Relaxed structures: TiAl2

In TiAl2, one Al atom in 24 (site 3 of 3) was replaced by Fe, As or Pb. All runs used one cell of 36 atoms, in which the atoms and the lattice relaxed.

Fe substituting for Al (site 3 of 3) in TiAl2 (Cmmm), 1 in 24, spin-polarized, relaxed in r2SCAN (VASP):
{"group": "Amm2", "cell": {"a": 7.947, "b": 11.719, "c": 12.061}, "sites": [["Al", "2a", 0, 0, 0.1613], ["Al", "2a", 0, 0, 0.8337], ["Al", "2b", 0.5, 0, 0.1613], ["Al", "2b", 0.5, 0, 0.5066], ["Al", "2b", 0.5, 0, 0.8317], ["Al", "4c", 0.2417, 0, 0.3382], ["Al", "4d", 0, 0.1634, 0.6568], ["Al", "4d", 0, 0.1635, 0.3362], ["Al", "4d", 0, 0.1659, 0.0055], ["Al", "4e", 0.5, 0.1649, 0.3338], ["Al", "4e", 0.5, 0.1664, 0.0052], ["Al", "4e", 0.5, 0.1667, 0.6612], ["Al", "8f", 0.248, 0.167, 0.8326], ["Fe", "2a", 0, 0, 0.4988], ["Ti", "4c", 0.2475, 0, 0.6751], ["Ti", "4c", 0.2511, 0, 0.9898], ["Ti", "8f", 0.2498, 0.166, 0.1767], ["Ti", "8f", 0.2501, 0.1674, 0.4915]]}

Fe substituting for Al (site 3 of 3) in TiAl2 (Cmmm), 1 in 24, spin-polarized, relaxed in PBEsol (VASP):
{"group": "Amm2", "cell": {"a": 7.912, "b": 11.666, "c": 12.023}, "sites": [["Al", "2a", 0, 0, 0.1611], ["Al", "2a", 0, 0, 0.8338], ["Al", "2b", 0.5, 0, 0.161], ["Al", "2b", 0.5, 0, 0.5068], ["Al", "2b", 0.5, 0, 0.8315], ["Al", "4c", 0.2407, 0, 0.3389], ["Al", "4d", 0, 0.1617, 0.6547], ["Al", "4d", 0, 0.1621, 0.3373], ["Al", "4d", 0, 0.1657, 0.0059], ["Al", "4e", 0.5, 0.1644, 0.334], ["Al", "4e", 0.5, 0.1665, 0.6611], ["Al", "4e", 0.5, 0.1669, 0.0053], ["Al", "8f", 0.2475, 0.1671, 0.8326], ["Fe", "2a", 0, 0, 0.4985], ["Ti", "4c", 0.247, 0, 0.6744], ["Ti", "4c", 0.2514, 0, 0.9898], ["Ti", "8f", 0.2487, 0.1663, 0.4917], ["Ti", "8f", 0.249, 0.1662, 0.1768]]}

As substituting for Al (site 3 of 3) in TiAl2 (Cmmm), 1 in 24, relaxed in r2SCAN (VASP):
{"group": "Amm2", "cell": {"a": 7.933, "b": 11.716, "c": 12.153}, "sites": [["Al", "2a", 0, 0, 0.1589], ["Al", "2a", 0, 0, 0.8361], ["Al", "2b", 0.5, 0, 0.1597], ["Al", "2b", 0.5, 0, 0.5053], ["Al", "2b", 0.5, 0, 0.834], ["Al", "4c", 0.2552, 0, 0.3271], ["Al", "4d", 0, 0.1671, 0.3288], ["Al", "4d", 0, 0.1675, 0.0054], ["Al", "4d", 0, 0.1691, 0.6659], ["Al", "4e", 0.5, 0.1646, 0.6597], ["Al", "4e", 0.5, 0.1676, 0.3332], ["Al", "4e", 0.5, 0.1695, 0.0063], ["Al", "8f", 0.2508, 0.167, 0.8346], ["As", "2a", 0, 0, 0.52], ["Ti", "4c", 0.2486, 0, 0.6796], ["Ti", "4c", 0.2518, 0, 0.9899], ["Ti", "8f", 0.2422, 0.1615, 0.4878], ["Ti", "8f", 0.2505, 0.1689, 0.1761]]}

As substituting for Al (site 3 of 3) in TiAl2 (Cmmm), 1 in 24, relaxed in PBEsol (VASP):
{"group": "Amm2", "cell": {"a": 7.894, "b": 11.682, "c": 12.138}, "sites": [["Al", "2a", 0, 0, 0.1582], ["Al", "2a", 0, 0, 0.8362], ["Al", "2b", 0.5, 0, 0.1592], ["Al", "2b", 0.5, 0, 0.5057], ["Al", "2b", 0.5, 0, 0.834], ["Al", "4c", 0.2542, 0, 0.3274], ["Al", "4d", 0, 0.1667, 0.3288], ["Al", "4d", 0, 0.1676, 0.0058], ["Al", "4d", 0, 0.1691, 0.6654], ["Al", "4e", 0.5, 0.1646, 0.6595], ["Al", "4e", 0.5, 0.1674, 0.3335], ["Al", "4e", 0.5, 0.1696, 0.0067], ["Al", "8f", 0.2508, 0.1671, 0.8346], ["As", "2a", 0, 0, 0.5194], ["Ti", "4c", 0.2479, 0, 0.6797], ["Ti", "4c", 0.2517, 0, 0.9896], ["Ti", "8f", 0.2414, 0.1612, 0.4877], ["Ti", "8f", 0.2507, 0.1688, 0.1763]]}

Pb substituting for Al (site 3 of 3) in TiAl2 (Cmmm), 1 in 24, relaxed in r2SCAN (VASP):
{"group": "Amm2", "cell": {"a": 7.997, "b": 11.816, "c": 12.168}, "sites": [["Al", "2a", 0, 0, 0.1609], ["Al", "2a", 0, 0, 0.8339], ["Al", "2b", 0.5, 0, 0.1598], ["Al", "2b", 0.5, 0, 0.5063], ["Al", "2b", 0.5, 0, 0.8347], ["Al", "4c", 0.2587, 0, 0.3287], ["Al", "4d", 0, 0.1668, 0.0062], ["Al", "4d", 0, 0.1704, 0.3307], ["Al", "4d", 0, 0.1715, 0.6669], ["Al", "4e", 0.5, 0.1653, 0.0066], ["Al", "4e", 0.5, 0.1666, 0.6599], ["Al", "4e", 0.5, 0.1688, 0.3317], ["Al", "8f", 0.2513, 0.1659, 0.8337], ["Pb", "2a", 0, 0, 0.5077], ["Ti", "4c", 0.25, 0, 0.9896], ["Ti", "4c", 0.2545, 0, 0.6806], ["Ti", "8f", 0.2504, 0.1674, 0.177], ["Ti", "8f", 0.2557, 0.1695, 0.488]]}

Pb substituting for Al (site 3 of 3) in TiAl2 (Cmmm), 1 in 24, relaxed in PBEsol (VASP):
{"group": "Amm2", "cell": {"a": 7.956, "b": 11.785, "c": 12.151}, "sites": [["Al", "2a", 0, 0, 0.1604], ["Al", "2a", 0, 0, 0.8339], ["Al", "2b", 0.5, 0, 0.1594], ["Al", "2b", 0.5, 0, 0.5066], ["Al", "2b", 0.5, 0, 0.8347], ["Al", "4c", 0.2581, 0, 0.3289], ["Al", "4d", 0, 0.1669, 0.0065], ["Al", "4d", 0, 0.17, 0.3309], ["Al", "4d", 0, 0.1715, 0.6664], ["Al", "4e", 0.5, 0.1654, 0.0069], ["Al", "4e", 0.5, 0.1666, 0.6596], ["Al", "4e", 0.5, 0.1688, 0.3317], ["Al", "8f", 0.2514, 0.166, 0.8337], ["Pb", "2a", 0, 0, 0.5081], ["Ti", "4c", 0.25, 0, 0.9893], ["Ti", "4c", 0.2543, 0, 0.6808], ["Ti", "8f", 0.2504, 0.1675, 0.1773], ["Ti", "8f", 0.2556, 0.1696, 0.4878]]}
